Relaxed structures: CaAg3Ga3

Films of CaAg3Ga3 with (010) faces were cut to different thicknesses. Each has the bulk's composition, and bare surfaces. Indices refer to the conventional cell of the ordered crystal (P21/m). The in-plane lattice was held at the bulk's, and all atoms relaxed.

The (010) surface of CaAg3Ga3 (P21/m), 4.4 Å film, relaxed in PBEsol:
14
Lattice="9.4475 -0.0006 0 -2.3161 6.2375 0 0 0 15.1794" pbc="T T F"
Ga 5.674 0.803 6.3
Ca 2.385 0.779 6.367
Ga 2.423 4.684 6.397
Ag 8.398 0.771 6.487
Ga 7.022 4.583 6.45
Ag 4.663 3.281 6.643
Ag 0.06 3.639 6.985
Ag 7.071 2.598 8.195
Ag 2.469 2.956 8.536
Ga 0.109 1.654 8.729
Ag -1.266 5.466 8.693
Ga 4.708 1.553 8.782
Ca 4.747 5.458 8.812
Ga 1.458 5.434 8.88

The (010) surface of CaAg3Ga3 (P21/m), 6.5 Å film, relaxed in PBEsol:
21
Lattice="9.4475 -0.0006 0 -2.3161 6.2375 0 0 0 17.3589" pbc="T T F"
Ga 5.807 0.859 6.235
Ga 2.424 4.685 6.334
Ca 2.429 0.85 6.383
Ag 4.611 3.193 6.514
Ga 6.936 4.469 6.514
Ag 8.428 0.859 6.632
Ag 0.024 3.635 6.889
Ga 4.765 1.552 8.679
Ga 0.354 1.703 8.679
Ag 7.174 2.664 8.679
Ag 2.595 3.059 8.679
Ag -1.321 5.445 8.679
Ga 1.373 5.427 8.679
Ca 4.709 5.392 8.679
Ag 0.024 3.635 10.47
Ag 8.428 0.859 10.726
Ag 4.611 3.193 10.845
Ga 6.936 4.469 10.845
Ca 2.429 0.85 10.976
Ga 2.424 4.685 11.025
Ga 5.807 0.859 11.124

The (010) surface of CaAg3Ga3 (P21/m), 8.7 Å film, relaxed in PBEsol:
28
Lattice="9.4475 -0.0006 0 -2.3161 6.2375 0 0 0 19.5383" pbc="T T F"
Ga 5.733 0.961 6.209
Ga 2.42 4.841 6.228
Ca 2.34 0.892 6.379
Ag 4.407 3.216 6.377
Ga 7.009 3.453 6.612
Ag 8.318 1.115 6.656
Ag 0.219 3.593 6.862
Ag -1.534 5.264 8.405
Ag 2.546 3.075 8.642
Ga 1.254 5.428 8.592
Ca 4.753 5.379 8.624
Ga 4.659 1.55 8.651
Ga 0.299 1.577 8.719
Ag 7.097 2.52 9.199
Ag 0.034 3.717 10.34
Ga 6.832 4.66 10.82
Ga 5.878 0.809 10.946
Ca 2.379 0.857 10.914
Ag 4.585 3.161 10.896
Ga 2.472 4.687 10.887
Ag 8.666 0.973 11.133
Ag 6.912 2.644 12.677
Ga 0.123 2.784 12.926
Ag -1.187 5.122 12.883
Ag 2.724 3.02 13.162
Ca 4.792 5.345 13.159
Ga 4.711 1.396 13.31
Ga 1.398 5.276 13.33

The (010) surface of CaAg3Ga3 (P21/m), 10.9 Å film, relaxed in PBEsol:
35
Lattice="9.4475 -0.0006 0 -2.3161 6.2375 0 0 0 21.7177" pbc="T T F"
Ga 5.816 1.058 6.229
Ga 2.482 4.938 6.289
Ca 2.384 0.887 6.427
Ag 4.455 3.278 6.379
Ag 8.385 1.209 6.639
Ga 7.064 3.575 6.565
Ag 0.253 3.699 6.771
Ag -1.525 5.318 8.484
Ga 4.654 1.512 8.615
Ag 2.598 3.121 8.61
Ca 4.798 5.404 8.581
Ga 0.339 1.75 8.691
Ga 1.175 5.345 8.69
Ag 7.102 2.587 9.117
Ga 5.895 0.819 10.859
Ca 2.356 0.876 10.859
Ag 8.592 0.869 10.859
Ag 4.616 3.158 10.859
Ag 0.027 3.631 10.859
Ga 6.911 4.601 10.859
Ga 2.529 4.686 10.859
Ag 7.102 2.587 12.601
Ga 0.339 1.75 13.026
Ga 1.175 5.345 13.028
Ga 4.654 1.512 13.103
Ag 2.598 3.121 13.108
Ca 4.798 5.404 13.137
Ag -1.525 5.318 13.234
Ag 0.253 3.699 14.947
Ag 8.385 1.209 15.079
Ga 7.064 3.575 15.152
Ca 2.384 0.887 15.29
Ag 4.455 3.278 15.339
Ga 2.482 4.938 15.428
Ga 5.816 1.058 15.489
